Relaxed structures: SiGe

In SiGe, one Si atom in 16 was replaced by B, P or Ga. All runs used one cell of 32 atoms, in which the atoms and the lattice relaxed.

B substituting for Si in SiGe (F-43m), 1 in 16, relaxed in PBE (VASP):
{"group": "I-43m", "cell": {"a": 11.092}, "sites": [["B", "2a", 0, 0, 0], ["Ge", "8c", 0.1115, 0.1115, 0.8885], ["Ge", "24g", 0.1253, 0.3732, 0.6268], ["Si", "6b", 0, 0, 0.5], ["Si", "24g", 0.0013, 0.246, 0.754]]}

P substituting for Si in SiGe (F-43m), 1 in 16, relaxed in PBE (VASP):
{"group": "I-43m", "cell": {"a": 11.189}, "sites": [["Ge", "8c", 0.1258, 0.1258, 0.8742], ["Ge", "24g", 0.1245, 0.3745, 0.6255], ["P", "2a", 0, 0, 0], ["Si", "6b", 0, 0, 0.5], ["Si", "24g", 0.0018, 0.2499, 0.2499]]}

Ga substituting for Si in SiGe (F-43m), 1 in 16, relaxed in PBE (VASP):
{"group": "I-43m", "cell": {"a": 11.212}, "sites": [["Ga", "2a", 0, 0, 0], ["Ge", "8c", 0.1264, 0.1264, 0.8736], ["Ge", "24g", 0.1243, 0.1243, 0.3745], ["Si", "6b", 0, 0, 0.5], ["Si", "24g", 0.0014, 0.2505, 0.7495]]}
